Relaxed structures: Cu2ZnSnS4

In Cu2ZnSnS4, one Zn atom in 4 was replaced by Al, Ga or In. All runs used one cell of 32 atoms, in which the atoms and the lattice relaxed.

Al substituting for Zn in Cu2ZnSnS4 (I-42m), 1 in 4, spin-polarized, relaxed in PBE (VASP):
{"group": "I-4m2", "cell": {"a": 7.774, "c": 21.794}, "sites": [["Al", "2a", 0, 0, 0], ["Cu", "16j", 0.2467, 0.2509, 0.8746], ["S", "8i", 0, 0.2282, 0.0662], ["S", "8i", 0, 0.2388, 0.5681], ["S", "8i", 0, 0.2568, 0.8154], ["S", "8i", 0, 0.2625, 0.3184], ["Sn", "4e", 0, 0, 0.2526], ["Sn", "4f", 0, 0.5, 0.5013], ["Zn", "2b", 0, 0, 0.5], ["Zn", "2c", 0, 0.5, 0.25], ["Zn", "2d", 0, 0.5, 0.75]]}

Ga substituting for Zn in Cu2ZnSnS4 (I-42m), 1 in 4, relaxed in PBE (VASP) (doubtful):
{"group": "I-4m2", "cell": {"a": 7.786, "c": 21.783}, "sites": [["Cu", "16j", 0.2476, 0.2505, 0.8745], ["Ga", "2a", 0, 0, 0], ["S", "8i", 0, 0.2329, 0.0673], ["S", "8i", 0, 0.2385, 0.5681], ["S", "8i", 0, 0.2575, 0.8157], ["S", "8i", 0, 0.2617, 0.318], ["Sn", "4e", 0, 0, 0.2519], ["Sn", "4f", 0, 0.5, 0.5015], ["Zn", "2b", 0, 0, 0.5], ["Zn", "2c", 0, 0.5, 0.25], ["Zn", "2d", 0, 0.5, 0.75]]}

In substituting for Zn in Cu2ZnSnS4 (I-42m), 1 in 4, relaxed in PBE (VASP):
{"group": "I-4m2", "cell": {"a": 7.824, "c": 21.944}, "sites": [["Cu", "16j", 0.2451, 0.2484, 0.627], ["In", "2a", 0, 0, 0], ["S", "8i", 0, 0.2338, 0.5684], ["S", "8i", 0, 0.2513, 0.0717], ["S", "8i", 0, 0.2579, 0.3154], ["S", "8i", 0, 0.2599, 0.8168], ["Sn", "4e", 0, 0, 0.249], ["Sn", "4f", 0, 0.5, 0.5036], ["Zn", "2b", 0, 0, 0.5], ["Zn", "2c", 0, 0.5, 0.25], ["Zn", "2d", 0, 0.5, 0.75]]}
